KCoBr3 (P63/mmc)

The starting structure is a calculated one, made by putting other elements into a structure from the Materials Project or the Crystallography Open Database and relaxing it with the learned potential PET-OMat.

We optimised the atoms and lattice with plane-wave r2SCAN in VASP, keeping the symmetry. We then ran the hybrid HSE06 (VASP) and PBEsol+SOC (VASP) on the result. For comparison we relaxed it with PBEsol (VASP).

Computing times, on virtual CPUs of a shared Intel Xeon server
Method | k-points | One run
r2SCAN (VASP) | 5×5×5 | not given
r2SCAN (GPAW) | 5×5×5 | 6.1 min on 8 CPUs
PBEsol (VASP) | 5×5×5 | not given
PBEsol+SOC (VASP) | 5×5×5 | not given
rMGGAC (VASP) | 5×5×5 | not given
r2SCAN+rVV10 (VASP) | 5×5×5 | not given
HSE06 (VASP) | 6×6×6 | not given
One run is the wall time to compute the 10-atom cell from scratch, at fixed geometry with those k-points, plus any analysis of its bands, orbitals and charges, which differs between methods. HSE06 (VASP) takes its exact exchange from every second k-point along each axis.

The formation energy's elemental references include the Br2 molecule. The density of states is a broadened average over interpolated bands, and can be 20% or more from the value at the Fermi level itself. The spins were started parallel.

Band gap (eV): r2SCAN gives 0.67, HSE06 gives 2.49, PBEsol gives 0.00, PBEsol+SOC gives 0.00
Formation energy (eV/atom): r2SCAN gives −1.277, PBEsol gives −0.982
Spin moment per atom (μB): r2SCAN gives 0.60, HSE06 gives 0.60, PBEsol gives 0.56, PBEsol+SOC gives 0.60
Volume per atom (Å³): r2SCAN gives 28.89, PBEsol gives 26.56
Density of states at E_F (states/eV per atom): PBEsol gives 0.93, PBEsol+SOC gives 0.88

In r2SCAN the valence edge is mainly Co d; the conduction edge is mainly Co d.

The crystal is hexagonal, P63/mmc (No. 194), with a = 7.327 Å, c = 6.215 Å. Its sites are K 2c (1/3, 2/3, 1/4); Co 2a (0, 0, 0); Br 6h (0.3261, 0.1630, 1/4).